Relaxed structures: Nb3W3C2N4

Biaxial strain was applied to Nb3W3C2N4 in the (001) plane. Positive strain is tensile. Indices refer to the conventional cell of the ordered crystal (Cm). The atoms and the rest of the lattice relaxed, so that the only stress is the imposed one.

Nb3W3C2N4 (Cm), relaxed in PBE (VASP):
{"group": "Cm", "cell": {"a": 12.278, "b": 2.951, "c": 7.564, "beta": 112.67}, "sites": [["C", "2a", 0.0061, 0, 0.0089], ["C", "2a", 0.1665, 0, 0.8311], ["N", "2a", 0.0009, 0.5, 0.4939], ["N", "2a", 0.1634, 0.5, 0.3332], ["N", "2a", 0.3278, 0, 0.6629], ["N", "2a", 0.3359, 0.5, 0.171], ["Nb", "2a", 0.3046, 0, 0.3595], ["Nb", "2a", 0.3626, 0, 0.9708], ["Nb", "2a", 0.4722, 0.5, 0.6981], ["W", "2a", 0.0288, 0, 0.3056], ["W", "2a", 0.1395, 0.5, 0.0246], ["W", "2a", 0.1917, 0.5, 0.6403]]}

Nb3W3C2N4 (Cm), +0.75% biaxial strain in the (001) plane, relaxed in r2SCAN (VASP):
{"group": "Cm", "cell": {"a": 12.379, "b": 2.959, "c": 7.533, "beta": 113.19}, "sites": [["C", "2a", 0.0063, 0, 0.009], ["C", "2a", 0.1665, 0, 0.831], ["N", "2a", 0.0013, 0.5, 0.4937], ["N", "2a", 0.1633, 0.5, 0.3337], ["N", "2a", 0.3273, 0, 0.6628], ["N", "2a", 0.3363, 0.5, 0.1712], ["Nb", "2a", 0.3045, 0, 0.3591], ["Nb", "2a", 0.3624, 0, 0.9706], ["Nb", "2a", 0.4724, 0.5, 0.6983], ["W", "2a", 0.029, 0, 0.3059], ["W", "2a", 0.1391, 0.5, 0.0242], ["W", "2a", 0.1917, 0.5, 0.6403]]}

Nb3W3C2N4 (Cm), +0.75% biaxial strain in the (001) plane, relaxed in PBE (VASP):
{"group": "Cm", "cell": {"a": 12.37, "b": 2.973, "c": 7.539, "beta": 112.88}, "sites": [["C", "2a", 0.0062, 0, 0.0089], ["C", "2a", 0.1665, 0, 0.8312], ["N", "2a", 0.0011, 0.5, 0.494], ["N", "2a", 0.1633, 0.5, 0.3332], ["N", "2a", 0.3276, 0, 0.6628], ["N", "2a", 0.3361, 0.5, 0.1711], ["Nb", "2a", 0.3045, 0, 0.3592], ["Nb", "2a", 0.3626, 0, 0.9708], ["Nb", "2a", 0.4722, 0.5, 0.6981], ["W", "2a", 0.0289, 0, 0.3059], ["W", "2a", 0.1393, 0.5, 0.0243], ["W", "2a", 0.1917, 0.5, 0.6405]]}

Nb3W3C2N4 (Cm), +1.5% biaxial strain in the (001) plane, relaxed in r2SCAN (VASP):
{"group": "Cm", "cell": {"a": 12.471, "b": 2.981, "c": 7.51, "beta": 113.38}, "sites": [["C", "2a", 0.0063, 0, 0.009], ["C", "2a", 0.1665, 0, 0.8311], ["N", "2a", 0.0015, 0.5, 0.4937], ["N", "2a", 0.1632, 0.5, 0.3337], ["N", "2a", 0.3271, 0, 0.6627], ["N", "2a", 0.3365, 0.5, 0.1714], ["Nb", "2a", 0.3044, 0, 0.359], ["Nb", "2a", 0.3624, 0, 0.9706], ["Nb", "2a", 0.4725, 0.5, 0.6983], ["W", "2a", 0.0291, 0, 0.3062], ["W", "2a", 0.1389, 0.5, 0.024], ["W", "2a", 0.1916, 0.5, 0.6404]]}

Nb3W3C2N4 (Cm), +1.5% biaxial strain in the (001) plane, relaxed in PBE (VASP):
{"group": "Cm", "cell": {"a": 12.462, "b": 2.996, "c": 7.514, "beta": 113.07}, "sites": [["C", "2a", 0.0062, 0, 0.0089], ["C", "2a", 0.1665, 0, 0.8312], ["N", "2a", 0.0012, 0.5, 0.494], ["N", "2a", 0.1632, 0.5, 0.3333], ["N", "2a", 0.3274, 0, 0.6626], ["N", "2a", 0.3363, 0.5, 0.1712], ["Nb", "2a", 0.3044, 0, 0.359], ["Nb", "2a", 0.3627, 0, 0.9708], ["Nb", "2a", 0.4723, 0.5, 0.698], ["W", "2a", 0.029, 0, 0.3062], ["W", "2a", 0.139, 0.5, 0.024], ["W", "2a", 0.1917, 0.5, 0.6407]]}

Nb3W3C2N4 (Cm), +2.25% biaxial strain in the (001) plane, relaxed in r2SCAN (VASP):
{"group": "Cm", "cell": {"a": 12.563, "b": 3.003, "c": 7.486, "beta": 113.56}, "sites": [["C", "2a", 0.0063, 0, 0.009], ["C", "2a", 0.1665, 0, 0.8312], ["N", "2a", 0.0017, 0.5, 0.4938], ["N", "2a", 0.163, 0.5, 0.3337], ["N", "2a", 0.3269, 0, 0.6625], ["N", "2a", 0.3367, 0.5, 0.1715], ["Nb", "2a", 0.3044, 0, 0.3588], ["Nb", "2a", 0.3624, 0, 0.9705], ["Nb", "2a", 0.4727, 0.5, 0.6983], ["W", "2a", 0.0292, 0, 0.3064], ["W", "2a", 0.1387, 0.5, 0.0237], ["W", "2a", 0.1916, 0.5, 0.6406]]}

Nb3W3C2N4 (Cm), +2.25% biaxial strain in the (001) plane, relaxed in PBE (VASP):
{"group": "Cm", "cell": {"a": 12.554, "b": 3.018, "c": 7.49, "beta": 113.25}, "sites": [["C", "2a", 0.0062, 0, 0.0089], ["C", "2a", 0.1665, 0, 0.8313], ["N", "2a", 0.0014, 0.5, 0.4941], ["N", "2a", 0.1631, 0.5, 0.3333], ["N", "2a", 0.3272, 0, 0.6624], ["N", "2a", 0.3365, 0.5, 0.1713], ["Nb", "2a", 0.3043, 0, 0.3587], ["Nb", "2a", 0.3627, 0, 0.9708], ["Nb", "2a", 0.4724, 0.5, 0.698], ["W", "2a", 0.0291, 0, 0.3065], ["W", "2a", 0.1388, 0.5, 0.0237], ["W", "2a", 0.1917, 0.5, 0.6409]]}

Nb3W3C2N4 (Cm), +2.25% biaxial strain in the (001) plane, other dimensions held, relaxed in r2SCAN (VASP):
{"group": "Cm", "cell": {"a": 12.564, "b": 3.003, "c": 7.583, "beta": 113.45}, "sites": [["C", "2a", 0.0065, 0, 0.0093], ["C", "2a", 0.1665, 0, 0.831], ["N", "2a", 0.0018, 0.5, 0.4932], ["N", "2a", 0.163, 0.5, 0.3339], ["N", "2a", 0.3267, 0, 0.6626], ["N", "2a", 0.3366, 0.5, 0.1717], ["Nb", "2a", 0.3045, 0, 0.3591], ["Nb", "2a", 0.3622, 0, 0.9703], ["Nb", "2a", 0.4728, 0.5, 0.6989], ["W", "2a", 0.0291, 0, 0.3059], ["W", "2a", 0.1387, 0.5, 0.0237], ["W", "2a", 0.1914, 0.5, 0.6403]]}

Nb3W3C2N4 (Cm), +2.25% biaxial strain in the (001) plane, other dimensions held, relaxed in PBE (VASP):
{"group": "Cm", "cell": {"a": 12.554, "b": 3.018, "c": 7.59, "beta": 113.13}, "sites": [["C", "2a", 0.0064, 0, 0.0093], ["C", "2a", 0.1665, 0, 0.8311], ["N", "2a", 0.0015, 0.5, 0.4935], ["N", "2a", 0.163, 0.5, 0.3334], ["N", "2a", 0.3271, 0, 0.6625], ["N", "2a", 0.3364, 0.5, 0.1715], ["Nb", "2a", 0.3045, 0, 0.3591], ["Nb", "2a", 0.3625, 0, 0.9705], ["Nb", "2a", 0.4726, 0.5, 0.6987], ["W", "2a", 0.0291, 0, 0.3059], ["W", "2a", 0.1389, 0.5, 0.0238], ["W", "2a", 0.1915, 0.5, 0.6407]]}
